Monoclinic SnGeSb2Se2Te3 from first principles

SnGeSb2Se2Te3 was modelled from Ge2Sb2Se2Te3 (Cm; itself made from Ge2Sb2Te5 by substitution) by replacing 50% of the Ge by Sn in an ordered pattern.

VASP relaxed the cell in PBEsol, with PBE PAW potentials (Ge_d, Se, Sn_d, Sb, Te), a 500 eV cutoff, Gaussian smearing of 0.02 eV. A copy was also relaxed with the machine-learned potential SevenNet-0.

Computing times, on virtual CPUs of a shared server
Method | k-points | One run
PBEsol (VASP) | 5×5×4 | 5 min on 1 CPU
SevenNet-0 | n/a | under 1 s on 1 CPU
One run is the wall time to compute the 9-atom cell from scratch, at fixed geometry with those k-points, plus any analysis of its bands, orbitals and charges, which differs between methods.

Method | Formation energy (eV/atom) | Volume per atom (Å³)
PBEsol | −0.163 | 29.32
SevenNet-0 | −0.197 | 32.09

It has no band gap in PBEsol.

At 0 K, SevenNet-0 finds it unstable, with imaginary vibration at the zone centre (down to 50i cm⁻¹).

The crystal is monoclinic (Cm). Its primitive cell in extended XYZ format, in Å:
9
Lattice="6.7006 -2.9546 0.1307 6.7006 2.9546 0.1307 -6.5644 0 6.5365" pbc="T T T"
Sn 6.637 0 0.166
Ge 2.517 0 1.306
Se 1.361 0 3.893
Se 0.178 0 0.143
Sb -1.095 0 2.679
Sb 8.225 0 4.062
Te -2.652 0 5.302
Te 9.471 0 1.468
Te 5.275 0 2.891

Sn has 3 Se at 2.97 to 3.09 and 3 Te at 3.05 to 3.12 Å; Ge has 2 Se at 2.61 to 2.83 and 4 Te at 2.90 to 3.18 Å.